Relaxed structures: LaRh4In6

Films of LaRh4In6 were cut with (001) or (100) faces. Each has the bulk's composition, and bare surfaces. Indices refer to the conventional cell of the ordered crystal (I-42m). The in-plane lattice was held at the bulk's, and all atoms relaxed.

LaRh4In6 (I-42m), relaxed in PBEsol:
{"group": "I-42m", "cell": {"a": 6.864, "c": 9.905}, "sites": [["In", "4c", 0, 0.5, 0], ["In", "8i", 0.178, 0.178, 0.2947], ["La", "2a", 0, 0, 0], ["Rh", "8i", 0.1751, 0.1751, 0.5732]]}

The (001) surface of LaRh4In6 (I-42m), 14.9 Å film, relaxed in r2SCAN:
33
Lattice="6.9261 0 0 0 6.9261 0 0 0 26.973" pbc="T T F"
In 1.044 1.044 6.656
In 5.882 5.882 6.656
Rh 5.419 1.507 7.868
Rh 1.507 5.419 7.868
La 3.463 3.463 8.14
In 3.463 0 8.747
In 0 3.463 8.747
Rh 1.101 1.101 9.31
Rh 5.825 5.825 9.31
In 5.655 1.271 10.6
In 1.271 5.655 10.6
In 2.29 2.29 11.379
In 4.636 4.636 11.379
Rh 4.678 2.248 12.785
Rh 2.248 4.678 12.785
La 0 0 13.486
In 3.463 0 13.486
In 0 3.463 13.486
Rh 2.248 2.248 14.188
Rh 4.678 4.678 14.188
In 4.636 2.29 15.594
In 2.29 4.636 15.594
In 1.271 1.271 16.373
In 5.655 5.655 16.373
Rh 5.825 1.101 17.663
Rh 1.101 5.825 17.663
In 3.463 0 18.226
In 0 3.463 18.226
La 3.463 3.463 18.833
Rh 1.507 1.507 19.105
Rh 5.419 5.419 19.105
In 5.882 1.044 20.317
In 1.044 5.882 20.317

The (001) surface of LaRh4In6 (I-42m), 14.9 Å film, relaxed in PBEsol:
33
Lattice="6.8638 0 0 0 6.8638 0 0 0 26.973" pbc="T T F"
In 1.043 1.043 6.665
In 5.821 5.821 6.665
Rh 5.375 1.489 7.879
Rh 1.489 5.375 7.879
La 3.432 3.432 8.202
In 3.432 0 8.782
In 0 3.432 8.782
Rh 1.071 1.071 9.314
Rh 5.793 5.793 9.314
In 5.594 1.269 10.622
In 1.269 5.594 10.622
In 2.252 2.252 11.377
In 4.612 4.612 11.377
Rh 4.62 2.244 12.79
Rh 2.244 4.62 12.79
La 0 0 13.486
In 3.432 0 13.486
In 0 3.432 13.486
Rh 2.244 2.244 14.183
Rh 4.62 4.62 14.183
In 4.612 2.252 15.596
In 2.252 4.612 15.596
In 1.269 1.269 16.351
In 5.594 5.594 16.351
Rh 5.793 1.071 17.659
Rh 1.071 5.793 17.659
In 3.432 0 18.191
In 0 3.432 18.191
La 3.432 3.432 18.771
Rh 1.489 1.489 19.094
Rh 5.375 5.375 19.094
In 5.821 1.043 20.308
In 1.043 5.821 20.308

The (100) surface of LaRh4In6 (I-42m), 10.3 Å film, relaxed in r2SCAN:
33
Lattice="9.9414 0 0 0 6.9261 0 0 0 22.3076" pbc="T T F"
In 2.009 2.099 6.564
In 7.932 4.828 6.564
Rh 9.126 2.421 6.773
Rh 0.816 4.505 6.773
In 0 0 7.524
In 4.971 0 7.537
La 4.971 3.463 7.903
Rh 0.725 2.203 8.943
Rh 9.216 4.723 8.943
In 7.917 2.269 9.117
In 2.025 4.657 9.117
Rh 5.642 1.26 9.834
Rh 4.299 5.666 9.834
In 2.936 1.173 9.971
In 7.005 5.753 9.971
La 0 0 11.154
In 0 3.463 11.154
In 4.971 3.463 11.154
In 7.005 1.173 12.336
In 2.936 5.753 12.336
Rh 4.299 1.26 12.474
Rh 5.642 5.666 12.474
In 2.025 2.269 13.19
In 7.917 4.657 13.19
Rh 9.216 2.203 13.364
Rh 0.725 4.723 13.364
La 4.971 3.463 14.405
In 0 0 14.784
In 4.971 0 14.771
Rh 0.816 2.421 15.535
Rh 9.126 4.505 15.535
In 7.932 2.099 15.744
In 2.009 4.828 15.744

The (100) surface of LaRh4In6 (I-42m), 10.3 Å film, relaxed in PBEsol:
33
Lattice="9.9051 0 0 0 6.8638 0 0 0 22.3076" pbc="T T F"
In 2.08 2.026 6.62
In 7.826 4.838 6.62
Rh 9.066 2.448 6.819
Rh 0.839 4.415 6.819
In 0 0 7.535
In 4.953 0 7.544
La 4.953 3.432 7.947
Rh 0.716 2.205 8.934
Rh 9.189 4.659 8.934
In 7.874 2.229 9.149
In 2.031 4.635 9.149
Rh 5.613 1.23 9.864
Rh 4.292 5.634 9.864
In 2.911 1.172 9.972
In 6.994 5.692 9.972
La 0 0 11.154
In 0 3.432 11.154
In 4.953 3.432 11.154
In 6.994 1.172 12.335
In 2.911 5.692 12.335
Rh 4.292 1.23 12.444
Rh 5.613 5.634 12.444
In 2.031 2.229 13.158
In 7.874 4.635 13.158
Rh 9.189 2.205 13.374
Rh 0.716 4.659 13.374
La 4.953 3.432 14.36
In 0 0 14.772
In 4.953 0 14.763
Rh 0.839 2.448 15.489
Rh 9.066 4.415 15.489
In 7.826 2.026 15.687
In 2.08 4.838 15.687
